Computed properties of K2Na2SiCN4 (Cm)

K2Na2SiCN4 was modelled from K2CN2 (C2/m) by replacing 50% of the C by Si in an ordered pattern, then replacing 50% of the K by Na in an ordered pattern.

r2SCAN: meta-GGA DFT (our DFT code), gave the structure
HSE06: hybrid DFT (VASP), at the r2SCAN geometry
PBEsol: plane-wave DFT (our DFT code), relaxed for itself

Computing times, on virtual CPUs of a shared Intel Xeon server
Method | k-points | One run
r2SCAN (our DFT code) | 5×5×5 | 3.8 min on 1 CPU
PBEsol (our DFT code) | 5×5×5 | 2.3 min on 1 CPU
r2SCAN+D4 (our DFT code) | 5×5×5 | 1.8 min on 1 CPU
DD-r2SCANH (our DFT code) | 3×3×3 | 3.5 min on 1 CPU
HSE06 (VASP) | 3×3×3 | not given
One run is the wall time to compute the 10-atom cell from scratch, at fixed geometry with those k-points, plus any analysis of its bands, orbitals and charges, which differs between methods. One run of DD-r2SCANH (our DFT code) leaves out the run for its permittivity. Semilocal runs correct the energies, forces and stresses of HSE06 (VASP) for a coarse k-mesh, and a single run's time leaves them out.

A machine-learned potential finds that this structure, once disturbed, distorts and gains at least 26 meV per atom. The formation energy's elemental references include diamond-cubic C. The HSE06 k-mesh is coarse, which can put its gap about 0.05 eV off.

The crystal is monoclinic (Cm). Its primitive cell in POSCAR format:
K2Na2SiCN4
1.0
0 5.5071 0
5.5469 0 -0.3678
-0.6698 -2.7535 -5.7913
Si C N K Na
1 1 4 2 2
Direct
0.9953 0.9981 0.9906
0.5115 0.5152 0.023
0.8618 0.0523 0.7236
0.4089 0.5675 0.8177
0.6138 0.4698 0.2277
0.1304 0.9677 0.2607
0.641 0.9771 0.282
0.1688 0.4836 0.3375
0.8322 0.4858 0.6644
0.3363 0.9829 0.6727

Band gap (eV): r2SCAN gives 1.41, HSE06 gives 2.19, PBEsol gives 1.12
Formation energy (eV/atom): r2SCAN gives −0.345, PBEsol gives −0.254
Volume per atom (Å³): r2SCAN gives 17.83, PBEsol gives 17.50
Harmonic-mean electron mass (m_e): r2SCAN gives 0.605, HSE06 gives 0.584

In r2SCAN the valence edge is mainly N p. The hybrid DD-r2SCANH in our DFT code disagrees on the band gap, giving 3.66 eV. mBEEF in the program VASP has no result, as its relaxation didn't settle in 14 steps.

At 0 K, r2SCAN finds it unstable, with imaginary vibration at the zone centre (down to 90i cm⁻¹).